Crystal record: Al5P3Sb2 (R3m)

This crystal was derived from Al5P3As2 (R3m; itself made from AlP by substitution) by replacing As by Sb.

How was it computed?
We optimised the atoms and lattice with plane-wave PBE in VASP, keeping the symmetry. We then ran the hybrid HSE06 (VASP) on the result. For comparison we relaxed it with the machine-learned potential PET-MAD-S 1.6.

Computing times, on virtual CPUs of a shared server
Method | k-points | One run
PBE (VASP) | 7×7×7 | 3.1 min on 1 CPU
TPSS (VASP) | 7×7×7 | 9.9 min on 2 CPUs
HSE06 (VASP) | 4×4×4 | 4.6 min on 8 CPUs
PET-MAD-S 1.6 | n/a | under 1 s on 1 CPU
One run is the wall time to compute the 10-atom cell from scratch, at fixed geometry with those k-points, plus any analysis of its bands, orbitals and charges, which differs between methods.

The formation energy's elemental references include orthorhombic P.

Where are the atoms?
Trigonal, R3m (No. 160, hexagonal axes), with a = 4.090 Å, c = 50.381 Å
Al 3a (0, 0, 0.9999), 3a (0, 0, 0.3946), 3a (0, 0, 0.8025), 3a (0, 0, 0.1971), 3a (0, 0, 0.6050)
P 3a (0, 0, 0.3473), 3a (0, 0, 0.1498), 3a (0, 0, 0.9524)
Sb 3a (0, 0, 0.7493), 3a (0, 0, 0.5519)

What is known of its stability?
At 0 K, PET-MAD-S 1.6 finds no imaginary vibration in a supercell of 40 atoms.

What does the calculation predict?
Band gap (eV): PBE gives 0.44, HSE06 gives 1.06
Formation energy (eV/atom): PBE gives −0.358, PET-MAD-S 1.6 gives −0.458
Volume per atom (Å³): PBE gives 24.33, PET-MAD-S 1.6 gives 23.88
Bulk modulus (GPa): PET-MAD-S 1.6 gives 65
Harmonic-mean electron mass (m_e): PBE gives 0.355
Harmonic-mean hole mass (m_e): PBE gives 0.25

In PBE the gap is indirect; the valence edge is mainly Sb p.